Relaxed structures: Co5CuAl6

The amount of Mn in Co5CuAl6 was varied, by putting it in place of one Co atom (site 3 of 3) in cells of 48, 24 and 12 atoms. In each cell the atoms and the lattice relaxed.

Co5CuAl6 (Cmmm), spin-polarized, relaxed in rVV10 (VASP):
{"group": "Cmmm", "cell": {"a": 4.103, "b": 12.315, "c": 5.699}, "sites": [["Al", "4l", 0, 0.5, 0.2441], ["Al", "8n", 0, 0.1699, 0.2471], ["Co", "2a", 0, 0, 0], ["Co", "4i", 0, 0.3352, 0], ["Co", "4j", 0, 0.3344, 0.5], ["Cu", "2d", 0, 0, 0.5]]}

Mn substituting for Co (site 3 of 3) in Co5CuAl6 (Cmmm), 5% Mn, spin-polarized, relaxed in PBEsol (our DFT code):
48
Lattice="2.021 6.0556 5.6741 -2.021 -6.0556 5.6741 6.0383 -6.0474 0" pbc="T T T"
Al 2.015 -3.984 1.41
Al 4.026 -2.053 1.395
Co 4.011 -8.053 2.837
Cu 2.016 -6.051 2.837
Co 4.048 -4.056 2.837
Mn 2.016 -1.967 2.837
Cu 0.01 0.004 2.837
Cu 4.016 -0.005 2.837
Co 2.013 2.005 2.837
Al 4.018 -10.049 4.263
Al -0.006 -6.053 4.275
Al 4.027 -6.05 4.285
Al 2.015 -3.984 4.264
Al 6.043 -3.991 4.275
Al 0 -2.056 4.273
Al 4.026 -2.053 4.279
Al 2.016 0.004 4.309
Al 6.041 0.001 4.285
Al 2.018 3.999 4.264
Co 4.021 -8.045 5.67
Co 2.014 -6.041 5.656
Co 6.033 -6.045 5.683
Co -0.007 -4.063 5.676
Co 4.03 -4.059 5.681
Co 2.012 -1.995 5.702
Co 6.042 -1.989 5.678
Co 4.035 0.014 5.692
Co 2.014 1.993 5.672
Co 6.051 1.997 5.667
Al -0.005 -6.052 7.039
Al 4.022 -10.046 7.073
Al 4.02 -6.055 7.063
Al 2.008 -3.998 7.08
Al 6.039 -3.993 7.085
Al -0.003 -2.057 7.084
Al 4.025 -2.056 7.086
Al 2.015 0.003 7.074
Al 6.048 0.006 7.063
Al 2.021 4 7.075
Co 4.024 -8.056 8.511
Cu 6.038 -6.043 8.511
Co 4.013 -4.065 8.511
Co 2.011 -2.006 8.511
Co 2.012 2.007 8.511
Al 2.008 -3.998 9.943
Al 4.025 -2.056 9.936
Co 6.033 -6.045 11.339
Co 2.012 -1.995 11.32

Mn substituting for Co (site 3 of 3) in Co5CuAl6 (Cmmm), 10% Mn, spin-polarized, relaxed in PBEsol (our DFT code):
24
Lattice="-2.019 -6.037 0 -4.0228 -0.0051 -5.7148 4.0228 0.0051 -5.7148" pbc="T T T"
Al -2.014 -3.989 -10.016
Al 0.004 -2.05 -10.019
Cu -2.011 -6.03 -8.572
Co -0.008 -4.041 -8.572
Co -2.016 -1.998 -8.572
Al -2.014 -3.989 -7.128
Al 0.004 -2.05 -7.126
Al -2.011 -0.006 -7.112
Al 2.01 0.002 -7.092
Co -2.019 -6.024 -5.706
Co -4.028 -4.06 -5.716
Co -0.005 -4.055 -5.714
Co -2.014 -1.994 -5.749
Co 2.009 -1.989 -5.681
Al -2.017 -3.976 -4.297
Al -0.009 -2.056 -4.302
Al -2.013 -0.003 -4.337
Al 2.011 -0.001 -4.317
Co 0.003 -4.067 -2.857
Mn -2.013 -1.966 -2.857
Cu -0.012 -0.009 -2.857
Al -2.017 -3.976 -1.417
Al -0.009 -2.056 -1.412
Co -2.019 -6.024 -0.008

Mn substituting for Co (site 3 of 3) in Co5CuAl6 (Cmmm), 20% Mn, spin-polarized, relaxed in PBEsol (our DFT code):
12
Lattice="3.9971 0 0 0 0 5.8084 1.9986 -5.9967 0" pbc="T T T"
Co 1.999 -5.972 0
Co 3.997 -4.038 0
Co 1.999 -1.978 0
Al 1.999 -3.949 1.438
Al 3.997 -2.045 1.426
Al 1.999 -0.004 1.399
Cu 1.999 -5.995 2.904
Co 3.997 -4.048 2.904
Mn 1.999 -1.954 2.904
Al 1.999 -3.949 4.371
Al 3.997 -2.045 4.383
Al 1.999 -0.004 4.41

Mn substituting for Co (site 3 of 3) in Co5CuAl6 (Cmmm), 20% Mn, spin-polarized, relaxed in rVV10 (VASP):
12
Lattice="4.0472 0 0 0 0 5.8934 2.0236 -6.0727 0" pbc="T T T"
Co 2.024 -6.047 0
Co 4.047 -4.089 0
Co 2.024 -2.002 0
Al 4.047 -2.072 1.447
Al 2.024 -0.005 1.417
Al 2.024 -3.997 1.459
Cu 2.024 -6.07 2.947
Co 4.047 -4.102 2.947
Mn 2.024 -1.978 2.947
Al 2.024 -3.997 4.435
Al 4.047 -2.072 4.447
Al 2.024 -0.005 4.476
